SnV4Ge5 (Imm2)

SnV4Ge5 was derived from SnSi4Ge5 (Imm2; itself made from SiGe by substitution) by replacing Si by V.

How was it computed?
The geometry is from PBEsol (GPAW, 550 eV cutoff) under symmetry constraints. Values from the machine-learned potential PET-OMat-S follow a separate relaxation.

Computing times, on virtual CPUs of a shared server
Method | k-points | One run
PBEsol (GPAW) | 8×8×8 | 3.5 min on 8 CPUs
PET-OMat-S | n/a | under 1 s on 1 CPU
One run is the wall time to compute the 10-atom cell from scratch, at fixed geometry with those k-points, plus any analysis of its bands, orbitals and charges, which differs between methods.

An atom moved by 1.2 Å as the cell relaxed, so its bonds may not be those that it was built with. The cell's proportions changed by 50% as it relaxed. A machine-learned potential finds that this structure, once disturbed, distorts and gains at least 166 meV per atom. The density of states is a broadened average over interpolated bands, and can be 20% or more from the value at the Fermi level itself.

Where are the atoms?
The crystal is orthorhombic (Imm2). Its primitive cell in extended XYZ format, in Å:
10
Lattice="0 -4.6553 0 0 0 4.7227 -7.7782 2.3277 2.3613" pbc="T T T"
V -2.687 0 5.177
V -2.736 -2.328 2.799
V -5.042 0 5.16
V -5.091 -2.328 2.815
Ge -1.629 -2.328 5.169
Ge -3.548 0 2.817
Ge -4.23 -2.328 5.178
Ge -6.149 0 2.808
Ge 0 0 4.37
Sn 0 -2.328 2.669

What is known of its stability?
At 0 K, PET-OMat-S finds it unstable, with imaginary vibration at the zone centre (down to 37i cm⁻¹). In PBEsol it is unstable against its elements.

What does the calculation predict?
Property | PBEsol | PET-OMat-S
Formation energy (eV/atom) | 0.094 | 0.130
Volume per atom (Å³) | 17.10 | 17.80
Density of states at E_F (states/eV per atom) | 0.77 | n/a

It has no band gap in PBEsol, and the states at the Fermi level are mainly V d.